Relaxed structures from a DFT study of F on Se's site in ZnSe (F-43m)

They can include metastable forms and reference structures, such as a clean host or a free molecule. Learned potentials proposed many of the starting structures, and made any amorphous part.

A periodic cell (FSe26Zn27, net moment 1 μB), relaxed in HSE06:
54
Lattice="-8.4998 0 8.4998 0 8.4998 8.4998 -8.4998 8.4998 0" pbc="T T T"
Zn -8.413 8.475 0.081
Zn -5.747 8.47 2.748
Zn -2.815 0.043 2.841
Zn -5.664 2.848 2.833
Se -7.101 7.082 4.246
Se -9.858 9.975 4.191
Se -4.244 4.252 4.251
Zn -8.508 8.54 5.643
Zn -5.654 0.043 5.681
Zn -8.501 2.838 5.683
Zn -11.333 5.685 5.662
Zn -5.66 5.681 5.664
Zn -11.329 11.331 5.668
Se -7.098 4.265 7.091
Se -9.929 7.121 7.064
Se -4.246 7.092 7.086
Se -7.08 9.925 7.077
Se -12.801 9.973 7.137
Se -9.913 12.756 7.084
Zn -11.313 2.84 8.496
Zn -8.513 5.714 8.479
Zn -2.827 5.684 8.5
Zn -11.349 8.54 8.486
Zn -5.667 8.521 8.499
Zn -8.499 11.347 8.497
Zn -5.795 2.844 8.624
Se -9.903 4.269 9.897
Se -12.747 7.084 9.896
Se -7.083 7.099 9.914
F -15.554 9.277 9.93
Se -9.919 9.925 9.916
Se -4.244 9.926 9.914
Se -12.76 12.765 9.93
Se -7.079 12.752 9.915
Se -9.906 15.588 9.941
Zn -8.376 2.853 11.204
Zn -11.331 5.682 11.336
Zn -5.654 5.713 11.341
Zn -8.498 8.522 11.33
Zn -11.355 11.337 11.331
Zn -8.509 14.151 11.345
Se -12.801 9.887 12.696
Se -15.566 12.77 12.736
Se -9.911 7.094 12.751
Se -7.081 9.925 12.753
Se -9.929 12.73 12.761
Se -12.736 15.622 12.76
Zn -14.167 11.339 14.14
Zn -8.497 5.687 14.171
Zn -11.332 8.518 14.166
Se -9.86 9.889 15.636
Se -12.734 12.732 15.566
Se -15.553 15.586 15.59
Zn -14.146 14.154 16.987

A periodic cell (FSe26Zn27, charge +1), relaxed in DD-RSH-CAM:
54
Lattice="-8.4998 0 8.4998 0 8.4998 8.4998 -8.4998 8.4998 0" pbc="T T T"
Zn -5.667 2.853 2.834
Zn -0.268 3.127 3.101
Se -7.109 7.101 4.217
Se -4.246 4.261 4.253
Se -9.925 9.89 4.262
Zn -5.666 5.721 5.632
Zn -2.84 2.842 5.675
Zn -8.475 8.501 5.69
Zn -5.646 11.285 5.658
Se -7.12 4.276 7.057
Se -9.923 7.08 7.069
Se -4.246 7.097 7.082
Se -12.745 9.881 7.082
Se -7.084 9.925 7.09
Se -9.918 12.762 7.083
Zn -5.417 3.104 8.252
Zn -8.491 5.721 8.508
Zn -2.798 5.722 8.504
Zn -11.301 8.497 8.52
Zn -5.659 8.521 8.494
Zn -2.825 11.285 8.477
Zn -8.499 11.354 8.501
Zn -16.861 8.489 8.62
Se -9.945 4.275 9.875
Se -12.773 7.092 9.882
Se -7.082 7.113 9.916
F -15.543 9.316 9.882
Se -9.908 9.924 9.915
Se -4.253 9.925 9.919
Se -7.079 12.751 9.915
Se -9.88 15.601 9.947
Se -12.722 12.776 9.957
Zn -14.283 8.49 11.199
Zn -11.367 5.72 11.332
Zn -5.677 5.72 11.323
Zn -8.505 8.519 11.34
Zn -2.857 8.5 11.311
Zn -8.513 14.129 11.349
Zn -11.338 11.29 11.351
Se -12.824 9.857 12.67
Se -7.08 9.923 12.745
Se -9.918 7.096 12.755
Se -9.924 12.708 12.759
Se -15.54 12.775 12.781
Se -12.735 15.577 12.757
Zn -5.684 8.496 14.135
Zn -8.498 5.719 14.202
Zn -11.332 8.526 14.167
Zn -8.517 11.29 14.173
Zn -11.329 14.145 14.162
Se -12.732 12.705 15.566
Se -15.544 15.59 15.608
Se -9.832 9.854 15.661
Zn -14.142 14.123 16.978

A periodic cell (FSe26Zn27, charge -1), relaxed in DD-RSH-CAM:
54
Lattice="-8.4998 0 8.4998 0 8.4998 8.4998 -8.4998 8.4998 0" pbc="T T T"
Zn -8.412 8.377 0.062
Zn -5.724 8.37 2.748
Zn -5.65 2.847 2.826
Zn -11.252 8.576 2.842
Se -9.756 10.052 4.088
Se -4.227 4.246 4.25
Se -7.093 7.036 4.272
Zn -11.315 5.694 5.646
Zn -8.511 8.575 5.583
Zn -8.464 2.849 5.708
Zn -5.652 5.638 5.695
Zn -14.103 8.594 5.72
Zn -11.326 11.254 5.659
Se -9.935 7.174 7.029
Se -7.07 4.26 7.121
Se -4.232 7.106 7.068
Se -7.068 9.931 7.061
Se -9.916 12.749 7.059
Se -12.883 10.073 7.214
Zn -8.536 5.722 8.437
Zn -11.389 8.595 8.432
Zn -11.274 2.861 8.512
Zn -2.861 5.64 8.486
Zn -5.665 8.511 8.494
Zn -8.496 11.349 8.482
Zn -14.758 11.306 9.09
Se -9.886 4.293 9.909
Se -12.699 7.061 9.867
Se -7.073 7.086 9.903
F -15.544 8.775 9.884
Se -9.914 9.93 9.905
Se -4.229 9.927 9.899
Se -12.792 12.762 9.9
Se -7.066 12.757 9.9
Se -9.936 15.541 9.928
Zn -16.564 11.295 10.892
Zn -11.308 5.67 11.329
Zn -8.484 8.515 11.313
Zn -11.379 11.352 11.293
Zn -8.512 14.134 11.344
Zn -14.107 14.226 11.367
Se -12.825 9.881 12.66
Se -7.074 9.929 12.744
Se -15.575 12.797 12.716
Se -9.919 7.122 12.75
Se -9.929 12.702 12.761
Se -12.698 15.676 12.767
Zn -8.496 5.673 14.139
Zn -14.183 11.365 14.105
Zn -11.331 8.564 14.158
Se -12.708 12.72 15.541
Se -15.534 15.563 15.534
Se -9.831 9.877 15.657
Zn -14.128 14.151 16.959

A periodic cell (FSe26Zn27, net moment 1 μB), relaxed in DD-RSH-CAM:
54
Lattice="-8.4998 0 8.4998 0 8.4998 8.4998 -8.4998 8.4998 0" pbc="T T T"
Zn -8.392 8.476 0.102
Zn -5.766 8.471 2.728
Zn -2.805 0.046 2.842
Zn -5.663 2.848 2.833
Se -7.098 7.082 4.247
Se -9.829 9.995 4.162
Se -4.242 4.253 4.254
Zn -8.508 8.544 5.636
Zn -5.653 0.046 5.691
Zn -8.5 2.834 5.688
Zn -11.332 5.686 5.663
Zn -5.658 5.678 5.668
Zn -11.329 11.318 5.668
Se -7.1 4.267 7.097
Se -9.935 7.138 7.059
Se -4.245 7.103 7.083
Se -7.08 9.93 7.077
Se -9.916 12.755 7.08
Se -12.834 9.995 7.169
Zn -11.308 2.835 8.496
Zn -8.519 5.718 8.476
Zn -2.832 5.68 8.498
Zn -11.358 8.544 8.487
Zn -5.668 8.521 8.5
Zn -8.498 11.347 8.498
Zn -5.857 2.837 8.687
Se -9.899 4.268 9.896
Se -12.749 7.083 9.896
Se -7.082 7.099 9.914
F -15.563 9.225 9.921
Se -9.919 9.93 9.915
Se -4.243 9.931 9.914
Se -12.767 12.765 9.931
Se -7.08 12.755 9.915
Se -9.906 15.586 9.936
Zn -8.312 2.842 11.144
Zn -11.328 5.679 11.337
Zn -5.645 5.719 11.35
Zn -8.496 8.521 11.328
Zn -11.357 11.333 11.331
Zn -8.513 14.146 11.349
Se -9.913 7.103 12.75
Se -12.814 9.878 12.681
Se -15.563 12.769 12.732
Se -7.081 9.93 12.752
Se -9.933 12.728 12.765
Se -12.727 15.638 12.768
Zn -14.164 11.333 14.139
Zn -8.5 5.68 14.165
Zn -11.331 8.531 14.165
Se -12.73 12.728 15.562
Se -15.558 15.585 15.588
Se -9.846 9.88 15.65
Zn -14.146 14.146 16.982
